V6TeSe (P3)

V6TeSe was built from V3Te (Pm-3n) by replacing 50% of the Te by Se in an ordered pattern, then rearranging the Se and Te atoms into a pattern of space group P3.

How was it computed?
We optimised the atoms and lattice with plane-wave r2SCAN in VASP, keeping the symmetry. For comparison we relaxed it with PBEsol (VASP) and the machine-learned potential MACE-MPA-0.

Computing times, on virtual CPUs of a shared Intel Xeon server
Method | k-points | One run
r2SCAN (VASP) | 5×5×4 | not given
r2SCAN (GPAW) | 5×5×4 | 35 min on 8 CPUs
PBEsol (VASP) | 5×5×4 | not given
MACE-MPA-0 | n/a | 1 s on 1 CPU
PBEsol+DMFT (w2dynamics) | 6×6×4 | not given
One run is the wall time to compute the 24-atom cell from scratch, at fixed geometry with those k-points, plus any analysis of its bands, orbitals and charges, which differs between methods. DMFT's k-points and times are for primitive cells, which can have fewer atoms, and one run covers its bands and all the iterations of its loop.

The density of states is a broadened average over interpolated bands, and can be 20% or more from the value at the Fermi level itself.

Where are the atoms?
data_V6TeSe
_symmetry_space_group_name_H-M 'P3'
_symmetry_Int_Tables_number 143
_cell_length_a 6.786
_cell_length_b 6.786
_cell_length_c 8.307
_cell_angle_alpha 90
_cell_angle_beta 90
_cell_angle_gamma 120
loop_
_atom_site_label
_atom_site_fract_x
_atom_site_fract_y
_atom_site_fract_z
V1 0.4191 0.0897 0.0825
V2 0.0763 0.4148 0.4143
V3 0.2535 0.0059 0.7604
V4 0.0725 0.6664 0.9177
V5 0.2516 0.2482 0.2512
V6 0.6666 0.093 0.5848
Se1 0 0 0.007
Se2 0.6667 0.3333 0.3307
Te1 0.3333 0.6667 0.6679
Se3 0.6667 0.3333 0.8346
Te2 0.3333 0.6667 0.1632
Te3 0 0 0.5072

What is known of its stability?
At 0 K, MACE-MPA-0 finds no imaginary vibration at the zone centre.

What does the calculation predict?
Formation energy (eV/atom): r2SCAN gives −0.229, PBEsol gives −0.267, MACE-MPA-0 gives −0.112
Volume per atom (Å³): r2SCAN gives 13.80, PBEsol gives 13.49, MACE-MPA-0 gives 13.87
Bulk modulus (GPa): MACE-MPA-0 gives 135
Density of states within 0.4 eV of E_F (states/eV per atom): r2SCAN gives 0.60, PBEsol gives 0.63

It has no band gap in r2SCAN, and the states at the Fermi level are mainly V d. Dynamical mean-field theory (PBEsol+DMFT in w2dynamics; U = 4.9 eV and J = 0.64 eV on V d; a static U of 3 eV on Se p and 2 eV on Te p) describes the paramagnet at 600 K. Such results depend on U and J, and some true Mott insulators stay metals. The paramagnet is a Fermi liquid. It has a mass enhancement of 1.3 and no large unscreened d moment.